Relaxed structures: CoSi2

Films of CoSi2 with (111) faces were cut to different thicknesses. Each has the bulk's composition, and bare surfaces. The in-plane lattice was held at the bulk's, and all atoms relaxed.

The (111) surface of CoSi2 (Fm-3m), 9.2 Å film, relaxed in PBEsol:
9
Lattice="3.7563 0 0 -1.8782 3.2531 0 0 0 20.6685" pbc="T T F"
Si 0 0 6.538
Co 1.878 1.084 7.216
Si 0 2.169 8.031
Si 1.878 1.084 9.509
Co 0 2.169 10.334
Si 0 0 11.159
Si 0 2.169 12.638
Co 0 0 13.453
Si 1.878 1.084 14.131

The (111) surface of CoSi2 (Fm-3m), 9.2 Å film, relaxed in r2SCAN:
9
Lattice="3.7583 0 0 -1.8792 3.2548 0 0 0 20.6685" pbc="T T F"
Si 0 0 6.544
Co 1.879 1.085 7.217
Si 0 2.17 8.032
Si 1.879 1.085 9.508
Co 0 2.17 10.334
Si 0 0 11.16
Si 0 2.17 12.637
Co 0 0 13.451
Si 1.879 1.085 14.125

The (111) surface of CoSi2 (Fm-3m), 12.3 Å film, relaxed in PBEsol:
12
Lattice="3.7563 0 0 -1.8782 3.2531 0 0 0 23.7359" pbc="T T F"
Si 0 0 6.634
Co 1.878 1.084 7.295
Si 0 2.169 8.045
Si 1.878 1.084 9.572
Co 0 2.169 10.354
Si 0 0 11.082
Si 0 2.169 12.654
Co 0 0 13.381
Si 1.878 1.084 14.164
Si 0 0 15.69
Co 1.878 1.084 16.441
Si 0 2.169 17.102

The (111) surface of CoSi2 (Fm-3m), 15.3 Å film, relaxed in PBEsol:
15
Lattice="3.7563 0 0 -1.8782 3.2531 0 0 0 26.8033" pbc="T T F"
Si 0 0 6.594
Co 1.878 1.084 7.261
Si 0 2.169 8.04
Si 1.878 1.084 9.544
Co 0 2.169 10.347
Si 0 0 11.1
Si 0 2.169 12.642
Co 0 0 13.402
Si 1.878 1.084 14.161
Si 0 0 15.703
Co 1.878 1.084 16.456
Si 0 2.169 17.259
Si 1.878 1.084 18.763
Co 0 2.169 19.542
Si 0 0 20.209

The (111) surface of CoSi2 (Fm-3m), 18.4 Å film, relaxed in PBEsol:
18
Lattice="3.7563 0 0 -1.8782 3.2531 0 0 0 29.8707" pbc="T T F"
Si 0 0 6.569
Co 1.878 1.084 7.246
Si 0 2.169 8.032
Si 1.878 1.084 9.53
Co 0 2.169 10.335
Si 0 0 11.104
Si 0 2.169 12.632
Co 0 0 13.407
Si 1.878 1.084 14.164
Si 0 0 15.707
Co 1.878 1.084 16.464
Si 0 2.169 17.239
Si 1.878 1.084 18.767
Co 0 2.169 19.536
Si 0 0 20.34
Si 0 2.169 21.839
Co 0 0 22.625
Si 1.878 1.084 23.302
